Relaxed structures: Hf6TiC5N2

One point defect at a time was put into Hf6TiC5N2: N vacancy (next to 6 Hf); Hf vacancy (site 4 of 6); Hf vacancy (site 6 of 6). The perfect cell has 42 atoms. Its lattice was held, and the atoms relaxed.

Hf6TiC5N2 (Cm), relaxed in r2SCAN:
{"group": "Cm", "cell": {"a": 5.607, "b": 3.237, "c": 18.546, "beta": 95.78}, "sites": [["C", "2a", 0.1434, 0.5, 0.9301], ["C", "2a", 0.2154, 0, 0.6459], ["C", "2a", 0.2834, 0.5, 0.3504], ["C", "2a", 0.3597, 0, 0.0788], ["C", "2a", 0.4993, 0, 0.4979], ["Hf", "2a", 0.0018, 0, 0.0054], ["Hf", "2a", 0.0715, 0.5, 0.7135], ["Hf", "2a", 0.1418, 0, 0.4261], ["Hf", "2a", 0.2876, 0, 0.8625], ["Hf", "2a", 0.3565, 0.5, 0.5697], ["Hf", "2a", 0.4267, 0, 0.2811], ["N", "2a", 0.0701, 0, 0.2102], ["N", "2a", 0.4292, 0.5, 0.788], ["Ti", "2a", 0.2136, 0.5, 0.1404]]}

Hf6TiC5N2 (Cm), relaxed in PBEsol:
{"group": "Cm", "cell": {"a": 5.57, "b": 3.216, "c": 18.41, "beta": 95.79}, "sites": [["C", "2a", 0.1436, 0.5, 0.9307], ["C", "2a", 0.2152, 0, 0.6455], ["C", "2a", 0.2835, 0.5, 0.3505], ["C", "2a", 0.3597, 0, 0.0791], ["C", "2a", 0.4993, 0, 0.4978], ["Hf", "2a", 0.0019, 0, 0.0055], ["Hf", "2a", 0.0715, 0.5, 0.7139], ["Hf", "2a", 0.1417, 0, 0.4258], ["Hf", "2a", 0.2874, 0, 0.8622], ["Hf", "2a", 0.3566, 0.5, 0.5699], ["Hf", "2a", 0.4266, 0, 0.2807], ["N", "2a", 0.0699, 0, 0.2096], ["N", "2a", 0.4293, 0.5, 0.788], ["Ti", "2a", 0.2138, 0.5, 0.1409]]}

A neutral N vacancy (next to 6 Hf) in Hf6TiC5N2 (Cm), 42-atom cell, relaxed in r2SCAN:
41
Lattice="0 5.6065 0 4.8554 -2.8033 0 -1.6185 -0.9344 -18.4516" pbc="T T T"
C 3.237 -1.867 -17.153
C 1.617 0.933 -17.153
C 0.002 3.737 -17.153
Hf 3.238 -0.082 -15.925
Hf 0.072 0.042 -15.925
Hf 1.547 2.845 -15.925
N 1.618 -0.934 -14.537
N 0 1.869 -14.537
Hf 3.236 -1.785 -13.156
Hf 1.546 0.892 -13.156
Hf 0.072 3.696 -13.156
C 0.002 0.001 -11.927
C 3.237 -0.002 -11.927
C 1.616 2.804 -11.927
Hf 1.618 -0.935 -10.501
Hf 0 1.869 -10.501
Hf 3.237 1.869 -10.538
C 3.236 -1.869 -9.189
C 1.619 0.935 -9.189
C 0 3.737 -9.189
Hf -0.002 -0.001 -7.866
Hf 3.237 0.002 -7.867
Hf 1.62 2.802 -7.867
C 1.619 -0.934 -6.463
C 0 1.869 -6.463
C 3.237 1.869 -6.465
Hf 3.235 -1.867 -5.189
Hf 1.62 0.935 -5.189
Hf 0 3.735 -5.189
N 0.001 0.001 -3.871
N 3.237 0 -3.881
N 1.618 2.803 -3.881
Ti 1.61 -0.93 -2.585
Ti 0 1.859 -2.585
Ti 3.246 1.874 -2.584
C 3.239 -1.87 -1.453
C 1.617 0.934 -1.453
C 0 3.739 -1.453
Hf 0 0 -0.072
Hf 3.237 0 -0.112
Hf 1.619 2.804 -0.112

A neutral N vacancy (next to 6 Hf) in Hf6TiC5N2 (Cm), 42-atom cell, relaxed in PBEsol:
41
Lattice="0 5.5701 0 4.8239 -2.7851 0 -1.608 -0.9284 -18.3166" pbc="T T T"
C 3.216 -1.853 -17.036
C 1.605 0.927 -17.036
C 0.003 3.712 -17.036
Hf 3.217 -0.08 -15.805
Hf 0.07 0.041 -15.805
Hf 1.539 2.826 -15.805
N 1.608 -0.928 -14.432
N 0 1.857 -14.432
Hf 3.215 -1.776 -13.067
Hf 1.537 0.887 -13.068
Hf 0.07 3.672 -13.067
C 0.003 0.002 -11.834
C 3.216 -0.004 -11.834
C 1.605 2.787 -11.834
Hf 3.216 1.857 -10.463
Hf 1.607 -0.929 -10.426
Hf -0.001 1.857 -10.426
C 3.215 -1.857 -9.121
C 1.608 0.929 -9.121
C 0 3.713 -9.121
Hf -0.002 -0.001 -7.802
Hf 3.216 0.001 -7.803
Hf 1.609 2.784 -7.803
C 1.608 -0.928 -6.418
C 0 1.857 -6.418
C 3.215 1.856 -6.419
Hf 3.214 -1.855 -5.142
Hf 1.609 0.929 -5.142
Hf 0 3.711 -5.142
N 0.001 0 -3.833
N 3.216 0 -3.841
N 1.608 2.785 -3.841
Ti 1.601 -0.925 -2.574
Ti 0 1.849 -2.574
Ti 3.223 1.861 -2.574
C 3.217 -1.857 -1.446
C 1.607 0.928 -1.446
C 0 3.715 -1.446
Hf 0.001 0 -0.076
Hf 3.217 0 -0.114
Hf 1.608 2.786 -0.114

A neutral Hf vacancy (site 4 of 6) in Hf6TiC5N2 (Cm), 42-atom cell, relaxed in r2SCAN:
41
Lattice="0 5.6065 0 4.8554 -2.8033 0 -1.6185 -0.9344 -18.4516" pbc="T T T"
C 3.237 -1.87 -17.173
C 1.619 0.935 -17.173
C -0.001 3.738 -17.173
Hf 0.01 0.006 -15.881
Hf 3.237 -0.011 -15.881
Hf 1.609 2.809 -15.881
N 1.618 -0.934 -14.598
N 0 1.869 -14.598
N 3.237 1.869 -14.566
Hf 3.237 -1.916 -13.099
Hf 1.659 0.958 -13.099
Hf -0.041 3.761 -13.099
C 3.237 -0.097 -11.981
C 0.084 0.048 -11.981
C 1.534 2.852 -11.981
Hf 1.618 -0.935 -10.512
Hf 0 1.869 -10.512
C 3.237 -1.759 -9.129
C 1.523 0.879 -9.129
C 0.096 3.683 -9.129
Hf -0.027 -0.016 -7.902
Hf 3.237 0.031 -7.902
Hf 1.645 2.787 -7.902
C 3.237 1.869 -6.478
C 1.619 -0.934 -6.442
C 0 1.869 -6.442
Hf 3.237 -1.856 -5.194
Hf 1.607 0.928 -5.194
Hf 0.011 3.731 -5.194
N -0.002 -0.001 -3.874
N 3.237 0.003 -3.875
N 1.621 2.802 -3.875
Ti 1.618 -0.934 -2.596
Ti 0 1.868 -2.596
Ti 3.237 1.869 -2.605
C 3.237 -1.869 -1.452
C 1.618 0.934 -1.452
C 0 3.738 -1.452
Hf 0 0 -0.091
Hf 3.237 0 -0.096
Hf 1.619 2.803 -0.096

A neutral Hf vacancy (site 4 of 6) in Hf6TiC5N2 (Cm), 42-atom cell, relaxed in PBEsol:
41
Lattice="0 5.5701 0 4.8239 -2.7851 0 -1.608 -0.9284 -18.3166" pbc="T T T"
C 3.216 -1.857 -17.051
C 1.608 0.929 -17.052
C -0.001 3.714 -17.051
Hf 0.009 0.005 -15.767
Hf 3.216 -0.01 -15.767
Hf 1.599 2.79 -15.767
N 1.608 -0.929 -14.472
N 0 1.857 -14.472
N 3.216 1.857 -14.447
Hf 3.216 -1.899 -13.025
Hf 1.644 0.949 -13.026
Hf -0.037 3.734 -13.025
C 3.216 -0.084 -11.876
C 0.072 0.042 -11.876
C 1.535 2.827 -11.876
Hf 1.608 -0.929 -10.446
Hf 0 1.856 -10.446
C 3.216 -1.763 -9.075
C 1.527 0.882 -9.075
C 0.082 3.667 -9.075
Hf -0.022 -0.013 -7.826
Hf 3.216 0.026 -7.826
Hf 1.63 2.772 -7.826
C 1.608 -0.928 -6.41
C 0 1.857 -6.41
C 3.216 1.857 -6.442
Hf 3.216 -1.845 -5.14
Hf 1.597 0.922 -5.14
Hf 0.01 3.707 -5.14
N -0.001 -0.001 -3.841
N 3.216 0.002 -3.842
N 1.61 2.784 -3.842
Ti 1.607 -0.928 -2.583
Ti 0 1.856 -2.583
Ti 3.216 1.857 -2.59
C 3.216 -1.857 -1.446
C 1.608 0.928 -1.445
C 0 3.714 -1.446
Hf 0 0 -0.095
Hf 3.216 0 -0.098
Hf 1.608 2.785 -0.098

A neutral Hf vacancy (site 6 of 6) in Hf6TiC5N2 (Cm), 42-atom cell, relaxed in r2SCAN:
41
Lattice="0 5.6065 0 4.8554 -2.8033 0 -1.6185 -0.9344 -18.4516" pbc="T T T"
C 3.237 -1.973 -17.232
C 1.529 0.986 -17.232
C 0.09 3.79 -17.232
Hf 0 0 -15.885
Hf 1.619 2.803 -15.885
N 1.51 -0.997 -14.461
N 0.109 1.806 -14.462
N 3.237 1.994 -14.462
Hf 3.237 -1.837 -13.248
Hf 1.646 0.918 -13.248
Hf -0.028 3.722 -13.248
C 0 0 -11.901
C 3.237 0 -11.905
C 1.619 2.803 -11.901
Hf 1.61 -0.939 -10.55
Hf 0.008 1.864 -10.55
Hf 3.237 1.878 -10.55
C 3.237 -1.868 -9.19
C 1.62 0.934 -9.19
C -0.001 3.737 -9.19
Hf 0.001 0 -7.869
Hf 3.237 0 -7.874
Hf 1.619 2.804 -7.869
C 1.618 -0.935 -6.47
C 0 1.869 -6.469
C 3.238 1.869 -6.469
Hf 3.237 -1.868 -5.191
Hf 1.619 0.935 -5.191
Hf 0 3.738 -5.179
N 0.001 0.001 -3.881
N 3.236 -0.001 -3.881
N 1.62 2.803 -3.881
Ti 1.638 -0.923 -2.576
Ti -0.001 1.844 -2.575
Ti 3.215 1.881 -2.575
C 3.237 -1.869 -1.482
C 1.618 0.935 -1.482
C 0 3.738 -1.443
Hf 3.27 0.019 -0.007
Hf 1.584 2.823 -0.006
Hf -0.001 5.567 -0.006

A neutral Hf vacancy (site 6 of 6) in Hf6TiC5N2 (Cm), 42-atom cell, relaxed in PBEsol:
41
Lattice="0 5.5701 0 4.8239 -2.7851 0 -1.608 -0.9284 -18.3166" pbc="T T T"
C 3.216 -1.945 -17.104
C 1.532 0.973 -17.104
C 0.077 3.758 -17.104
Hf 0 0 -15.767
Hf 1.608 2.785 -15.767
N 1.513 -0.983 -14.365
N 0.095 1.802 -14.366
N 3.216 1.966 -14.366
Hf 3.215 -1.825 -13.155
Hf 1.635 0.912 -13.155
Hf -0.028 3.697 -13.155
C 0 0 -11.814
C 3.216 0 -11.813
C 1.608 2.785 -11.814
Hf 1.6 -0.933 -10.472
Hf 0.007 1.852 -10.472
Hf 3.216 1.865 -10.472
C 3.216 -1.856 -9.122
C 1.609 0.928 -9.122
C -0.001 3.713 -9.122
Hf 0 0 -7.805
Hf 3.216 0 -7.808
Hf 1.608 2.785 -7.805
C 1.607 -0.929 -6.424
C 0 1.857 -6.423
C 3.216 1.857 -6.423
Hf 3.216 -1.856 -5.142
Hf 1.609 0.928 -5.142
Hf 0 3.714 -5.131
N 0 0.002 -3.839
N 3.215 -0.001 -3.839
N 1.609 2.785 -3.839
Ti 1.627 -0.917 -2.567
Ti 0 1.834 -2.567
Ti 3.196 1.868 -2.567
C 3.216 -1.857 -1.462
C 1.608 0.929 -1.462
C 0 3.714 -1.432
Hf 3.245 0.017 -0.025
Hf 1.578 2.802 -0.024
Hf 0 5.536 -0.024
